Relaxed structures: MgCd3Te4

Films of MgCd3Te4 with (11-20) faces were cut to different thicknesses. Each has the bulk's composition, and bare surfaces. Indices refer to the conventional cell of the ordered crystal (R3m). On the cubic axes of the simpler crystal in which Mg and Cd aren't told apart, (11-20) is of the type {110}. The in-plane lattice was held at the bulk's, and all atoms relaxed.

The (11-20) surface of MgCd3Te4 (R3m), 4.6 Å film, relaxed in PBEsol:
16
Lattice="15.1716 0.0026 0 -1.3853 7.8147 0 0 0 15.2921" pbc="T T F"
Te 0.809 1.759 6.247
Te 11.83 3.656 6.239
Te 7.685 5.574 6.239
Te 3.534 7.504 6.264
Cd 14.374 3.758 7.315
Cd 10.239 5.659 7.304
Cd 6.093 7.57 7.311
Mg 3.335 1.651 7.351
Mg 2.642 5.558 7.941
Cd 10.932 1.751 7.988
Cd 6.786 3.663 7.981
Cd 13.682 7.665 7.977
Te 4.226 3.596 9.028
Te 0.117 5.666 9.046
Te 8.378 1.667 9.053
Te 11.137 7.564 9.053

The (11-20) surface of MgCd3Te4 (R3m), 6.9 Å film, relaxed in PBEsol:
24
Lattice="15.1716 0.0026 0 -1.3853 7.8147 0 0 0 17.5841" pbc="T T F"
Te 0.707 1.464 6.303
Te 11.715 3.42 6.304
Te 7.578 5.375 6.312
Te 3.416 7.326 6.347
Mg 3.348 1.741 6.964
Cd 14.366 3.659 6.996
Cd 10.231 5.63 7.012
Cd 6.072 7.57 7.017
Cd 0.167 0.278 8.792
Te 8.373 1.683 8.792
Cd 11.168 2.231 8.792
Te 4.206 3.613 8.792
Cd 7.007 4.184 8.792
Te 0.103 5.569 8.792
Mg 2.87 6.098 8.792
Te 11.149 7.546 8.792
Mg 3.348 1.741 10.62
Cd 14.366 3.659 10.588
Cd 10.231 5.63 10.572
Cd 6.072 7.57 10.567
Te 3.416 7.326 11.237
Te 0.707 1.464 11.281
Te 11.715 3.42 11.28
Te 7.578 5.375 11.273

The (11-20) surface of MgCd3Te4 (R3m), 9.2 Å film, relaxed in PBEsol:
32
Lattice="15.1716 0.0026 0 -1.3853 7.8147 0 0 0 19.8762" pbc="T T F"
Te 11.737 3.45 6.245
Te 0.711 1.49 6.251
Te 7.58 5.392 6.259
Te 3.427 7.345 6.289
Cd 14.346 3.609 7.129
Cd 10.195 5.562 7.131
Cd 6.044 7.51 7.135
Mg 3.294 1.636 7.168
Cd 0.077 0.141 8.594
Cd 11.112 2.108 8.595
Cd 6.952 4.06 8.617
Mg 2.836 5.996 8.612
Te 8.342 1.612 8.9
Te 4.177 3.554 8.928
Te 0.084 5.51 8.912
Te 11.098 7.468 8.908
Te 3.484 7.461 10.948
Te 0.777 1.603 10.964
Te 11.791 3.561 10.968
Te 7.65 5.519 10.976
Cd 7.645 0.153 11.26
Mg 3.528 2.089 11.264
Cd -0.616 4.049 11.282
Cd 10.419 6.015 11.282
Cd 10.888 1.654 12.745
Cd 6.736 3.603 12.741
Mg 2.602 5.544 12.708
Cd 13.653 7.517 12.747
Te 8.273 1.484 13.617
Te 4.119 3.438 13.587
Te 0.019 5.397 13.625
Te 11.044 7.358 13.631

The (11-20) surface of MgCd3Te4 (R3m), 11.5 Å film, relaxed in PBEsol:
40
Lattice="15.1716 0.0026 0 -1.3853 7.8147 0 0 0 22.1682" pbc="T T F"
Te 0.68 1.426 6.283
Te 11.7 3.383 6.281
Te 7.558 5.336 6.289
Te 3.395 7.279 6.337
Mg 3.286 1.623 7.089
Cd 14.326 3.576 7.072
Cd 10.188 5.539 7.079
Cd 6.03 7.479 7.087
Cd 0.09 0.152 8.693
Cd 11.108 2.111 8.692
Cd 6.956 4.062 8.697
Mg 2.83 5.995 8.718
Te 8.334 1.601 8.82
Te 4.176 3.548 8.822
Te 0.076 5.5 8.816
Te 11.102 7.466 8.819
Cd 7.614 0.102 11.084
Te 0.761 1.545 11.084
Mg 3.519 2.073 11.084
Te 11.761 3.5 11.084
Cd -0.637 4.002 11.084
Te 7.615 5.455 11.084
Cd 10.392 5.969 11.084
Te 3.444 7.407 11.084
Te 8.334 1.601 13.348
Te 4.176 3.548 13.346
Te 11.102 7.466 13.349
Te 0.076 5.5 13.352
Cd 0.09 0.152 13.475
Cd 11.108 2.111 13.476
Cd 6.956 4.062 13.471
Mg 2.83 5.995 13.451
Mg 3.286 1.623 15.08
Cd 14.326 3.576 15.096
Cd 10.188 5.539 15.089
Cd 6.03 7.479 15.081
Te 3.395 7.279 15.831
Te 0.68 1.426 15.885
Te 11.7 3.383 15.888
Te 7.558 5.336 15.88
